Relaxed structures: Sn3V2O8

Sheets with different numbers of (001) layers were taken from layered Sn3V2O8, stacked as in the bulk. Indices refer to the conventional cell of the ordered crystal (C2). Each sheet stands free in vacuum, and its atoms and in-plane lattice relaxed.

A sheet of Sn3V2O8 (C2), 1 layer, relaxed in rev-vdW-DF2 (VASP):
13
Lattice="5.8221 -0.1274 0 -2.1549 5.4102 0 0 0 17.925" pbc="T T F"
Sn 0.259 2.779 6.491
O 1.668 1.236 7.017
O 4.579 1.172 7.012
O 3.127 3.499 7.581
V 3.13 1.803 7.754
O 0.124 3.447 8.515
Sn 3.585 5.165 8.962
O 3.186 1.321 9.41
V 0.595 3.563 10.171
O 2.185 4.153 10.344
O 0.575 1.995 10.908
O -0.502 4.7 10.913
Sn 2.513 1.214 11.434

A sheet of Sn3V2O8 (C2), 2 layers, relaxed in rev-vdW-DF2 (VASP):
26
Lattice="5.7077 -0.0496 0 -2.0419 5.3302 0 0 0 25.1547" pbc="T T F"
Sn 0.399 2.914 6.787
O 4.562 1.353 7.087
O 1.693 1.22 7.191
V 3.13 1.811 7.934
O 2.946 3.516 7.89
O 0.102 3.387 8.87
Sn 3.467 5.203 9.239
O 3.334 1.11 9.53
V 0.646 3.47 10.508
O 2.299 3.944 10.683
O 0.601 1.879 11.179
O -0.341 4.619 11.352
Sn 2.642 1.283 11.676
Sn 3.381 4.683 13.479
O 1.842 3.103 13.802
O -1.055 3.028 13.976
O 2.329 0.011 14.472
V 0.421 3.626 14.647
O 2.977 5.27 15.625
Sn 3.1 1.545 15.916
O 0.533 3.088 16.285
V 0.039 0.044 17.22
O 1.701 0.467 17.264
O 3.655 3.771 17.963
O 4.817 1.176 18.068
Sn -0.014 3.201 18.367

A sheet of Sn3V2O8 (C2), 3 layers, relaxed in rev-vdW-DF2 (VASP):
39
Lattice="5.6906 -0.0404 0 -2.0274 5.3174 0 0 0 32.3844" pbc="T T F"
Sn 0.469 2.898 7.042
O 4.621 1.334 7.339
O 1.754 1.191 7.441
O 2.992 3.492 8.13
V 3.188 1.788 8.185
O 0.154 3.371 9.123
Sn 3.542 5.168 9.484
O 3.389 1.09 9.783
V 0.712 3.446 10.759
O 2.37 3.908 10.928
O 0.663 1.853 11.424
O -0.266 4.592 11.613
Sn 2.71 1.276 11.924
Sn 3.447 4.679 13.742
O 1.876 3.098 14.023
O -1.011 2.975 14.219
O 0.27 5.295 14.779
V 0.458 3.574 14.895
O 3.039 5.193 15.883
Sn 2.967 1.574 16.192
O 0.642 2.947 16.501
V -1.999 5.28 17.489
O 1.706 0.388 17.606
O 3.643 3.655 18.166
O 4.777 1.084 18.361
Sn 0.018 3.15 18.643
Sn 2.778 1.228 20.46
O -0.793 4.958 20.771
O 2.007 4.83 20.96
O -0.328 1.871 21.457
V 5.509 0.116 21.626
O 2.367 1.801 22.602
Sn 0.443 3.41 22.9
O 3.607 4.884 23.261
V 3.09 1.856 24.199
O 4.756 2.267 24.254
O 3.033 0.304 24.943
O 2.164 3.039 25.045
Sn 3.053 5.014 25.342
